Relaxed structures: CoFe

Films of CoFe with (010) faces were cut to different thicknesses. Each has the bulk's composition, and bare surfaces. Indices refer to the conventional cell of the ordered crystal (Amm2). On the cubic axes of the simpler crystal in which Fe and Co aren't told apart, (010) is of the type {110}. The in-plane lattice was held at the bulk's, and all atoms relaxed.

CoFe (Amm2), spin-polarized, relaxed in PBE (VASP):
{"group": "Amm2", "cell": {"a": 2.83, "b": 4.017, "c": 12.047}, "sites": [["Co", "2a", 0, 0, 0.0007], ["Co", "2a", 0, 0, 0.3342], ["Co", "2b", 0.5, 0, 0.8319], ["Fe", "2a", 0, 0, 0.6681], ["Fe", "2b", 0.5, 0, 0.1663], ["Fe", "2b", 0.5, 0, 0.4988]]}

The (010) surface of CoFe (Amm2), 4.0 Å film, spin-polarized, relaxed in PBE (VASP):
12
Lattice="12.0466 0 0 0 2.8299 0 0 0 15.0082" pbc="T T F"
Fe 0.015 1.415 6.424
Fe 9.986 0 6.454
Fe 4.043 1.415 6.544
Co 2.034 0 6.577
Co 8.019 1.415 6.584
Co 6.019 0 6.687
Co 12.042 0 8.321
Co 8.057 0 8.431
Co 1.996 1.415 8.424
Fe 10.067 1.415 8.464
Fe 3.963 0 8.554
Fe 6.039 1.415 8.584

The (010) surface of CoFe (Amm2), 6.0 Å film, spin-polarized, relaxed in PBE (VASP):
18
Lattice="12.0466 0 0 0 2.8299 0 0 0 17.0163" pbc="T T F"
Fe 10 0 6.484
Fe 0.026 1.415 6.507
Fe 4.019 1.415 6.477
Co 2.009 0 6.595
Co 6.019 0 6.569
Co 8.023 1.415 6.584
Fe 3.995 0 8.508
Co 8.053 0 8.508
Co 12.043 0 8.508
Co 2.028 1.415 8.508
Fe 6.034 1.415 8.508
Fe 10.054 1.415 8.508
Co 2.009 0 10.421
Co 6.019 0 10.447
Co 8.023 1.415 10.433
Fe 10 0 10.532
Fe 0.026 1.415 10.51
Fe 4.019 1.415 10.539

The (010) surface of CoFe (Amm2), 8.0 Å film, spin-polarized, relaxed in PBE (VASP):
24
Lattice="12.0466 0 0 0 2.8299 0 0 0 19.0245" pbc="T T F"
Fe 9.997 0 6.447
Fe 0.028 1.415 6.484
Fe 4.025 1.415 6.469
Co 2.013 0 6.61
Co 6.018 0 6.596
Co 8.017 1.415 6.579
Fe 3.997 0 8.513
Co 8.04 0 8.495
Co 12.039 0 8.475
Co 2.026 1.415 8.507
Fe 6.03 1.415 8.52
Fe 10.048 1.415 8.47
Co 2.017 0 10.529
Co 6.016 0 10.549
Fe 10.021 0 10.511
Fe 0.007 1.415 10.504
Co 8.049 1.415 10.517
Fe 4.025 1.415 10.554
Co 8.036 0 12.415
Co 12.042 0 12.428
Co 1.994 1.415 12.446
Fe 6.051 1.415 12.54
Fe 3.974 0 12.577
Fe 10.048 1.415 12.555
